YSc3As3S (Amm2)

This crystal was modelled from Sc4Sb3Se (Cmmm) by replacing Sb by As, then replacing Se by S, then replacing 25% of the Sc by Y in an ordered pattern.

Method
The geometry is from r2SCAN (our DFT code, 500 eV cutoff) under symmetry constraints. Values from the hybrid HSE06 (our DFT code), PBEsol (our DFT code) and the machine-learned potential PET-OMAD-S follow a separate relaxation.

Computing times, on virtual CPUs of a shared AMD EPYC server
Method | k-points | One run
r2SCAN (our DFT code) | 6×6×10 | 94 s on 1 CPU
PBEsol (our DFT code) | 6×6×10 | 68 s on 1 CPU
r2SCAN+rVV10 (VASP) | 6×6×10 | not given
HSE06 (our DFT code) | 5×5×8 | 91 s on 4 CPUs
PET-OMAD-S | n/a | under 1 s on 1 CPU
One run is the wall time to compute the 8-atom cell from scratch, at fixed geometry with those k-points, plus any analysis of its bands, orbitals and charges, which differs between methods.

The formation energy's elemental references include the S8 molecule. HSE06 tends to make a metal's bands too wide and its moments too large, so a GGA is often nearer to measurement. The density of states is a broadened average over interpolated bands, and can be 20% or more from the value at the Fermi level itself.

Structure
The crystal is orthorhombic (Amm2). Its primitive cell in POSCAR format:
YSc3As3S
1.0
3.8838 -5.5225 0
3.8838 5.5225 0
0 0 3.8857
Y Sc S As
1 3 1 3
Direct
0.2476 0.2476 0
0.7503 0.7503 0
0.7481 0.2524 0.5
0.2524 0.7481 0.5
0.9904 0.9904 0.5
0.5102 0.5102 0.5
0.9951 0.5059 0
0.5059 0.9951 0

Properties
Property | r2SCAN | HSE06 | PBEsol | PET-OMAD-S
Formation energy (eV/atom) | −1.821 | −1.785 | −1.624 | −1.632
Volume per atom (Å³) | 20.84 | 20.68 | 20.09 | 20.08
Bulk modulus (GPa) | n/a | n/a | 93 | 88
Density of states within 0.4 eV of E_F (states/eV per atom) | 0.25 | 0.21 | 0.25 | n/a
Shear modulus (GPa) | n/a | n/a | 61 | 57
Debye temperature from elasticity (K) | n/a | n/a | 426 | 411

It has no band gap in r2SCAN, and the states at the Fermi level are mainly Sc d. It has none in HSE06 either.

Stability
At 0 K, r2SCAN finds no imaginary vibration at the zone centre. Its r2SCAN energy of mixing from Sc4As3S and Y4As3S in the Cmmm structure is +13 meV/atom.